Relaxed structures: Mg4ZnO5

In Mg4ZnO5, every O atom was replaced by S or Se. Each began in the structure of Mg4ZnO5, and the atoms and the lattice relaxed within its symmetry.

Mg4ZnO5 (R-3m), relaxed in AM05 (VASP):
{"group": "R-3m", "cell": {"a": 2.992, "c": 36.566}, "sites": [["Mg", "6c", 0, 0, 0.0998], ["Mg", "6c", 0, 0, 0.3001], ["O", "3a", 0, 0, 0], ["O", "6c", 0, 0, 0.2011], ["O", "6c", 0, 0, 0.3998], ["Zn", "3b", 0, 0, 0.5]]}

Mg4ZnO5 (R-3m), relaxed in LDA (CP2K):
{"group": "R-3m", "cell": {"a": 2.975, "c": 36.35}, "sites": [["Mg", "6c", 0, 0, 0.1], ["Mg", "6c", 0, 0, 0.3], ["O", "3a", 0, 0, 0], ["O", "6c", 0, 0, 0.2008], ["O", "6c", 0, 0, 0.3999], ["Zn", "3b", 0, 0, 0.5]]}

Mg4ZnS5 (R-3m), relaxed in r2SCAN (our DFT code):
{"group": "R-3m", "cell": {"a": 3.661, "c": 44.791}, "sites": [["Mg", "6c", 0, 0, 0.1008], ["Mg", "6c", 0, 0, 0.2997], ["S", "3a", 0, 0, 0], ["S", "6c", 0, 0, 0.1986], ["S", "6c", 0, 0, 0.4006], ["Zn", "3b", 0, 0, 0.5]]}

Mg4ZnS5 (R-3m), relaxed in AM05 (VASP):
{"group": "R-3m", "cell": {"a": 3.646, "c": 44.603}, "sites": [["Mg", "6c", 0, 0, 0.1009], ["Mg", "6c", 0, 0, 0.2997], ["S", "3a", 0, 0, 0], ["S", "6c", 0, 0, 0.1983], ["S", "6c", 0, 0, 0.4007], ["Zn", "3b", 0, 0, 0.5]]}

Mg4ZnSe5 (R-3m), relaxed in r2SCAN (our DFT code):
{"group": "R-3m", "cell": {"a": 3.849, "c": 47.118}, "sites": [["Mg", "6c", 0, 0, 0.1008], ["Mg", "6c", 0, 0, 0.2997], ["Se", "3a", 0, 0, 0], ["Se", "6c", 0, 0, 0.1985], ["Se", "6c", 0, 0, 0.4006], ["Zn", "3b", 0, 0, 0.5]]}

Mg4ZnSe5 (R-3m), relaxed in AM05 (VASP):
{"group": "R-3m", "cell": {"a": 3.835, "c": 46.948}, "sites": [["Mg", "6c", 0, 0, 0.1009], ["Mg", "6c", 0, 0, 0.2997], ["Se", "3a", 0, 0, 0], ["Se", "6c", 0, 0, 0.1981], ["Se", "6c", 0, 0, 0.4007], ["Zn", "3b", 0, 0, 0.5]]}

Mg4ZnSe5 (R-3m), relaxed in LDA (CP2K):
{"group": "R-3m", "cell": {"a": 3.822, "c": 46.763}, "sites": [["Mg", "6c", 0, 0, 0.1012], ["Mg", "6c", 0, 0, 0.2995], ["Se", "3a", 0, 0, 0], ["Se", "6c", 0, 0, 0.1977], ["Se", "6c", 0, 0, 0.4008], ["Zn", "3b", 0, 0, 0.5]]}
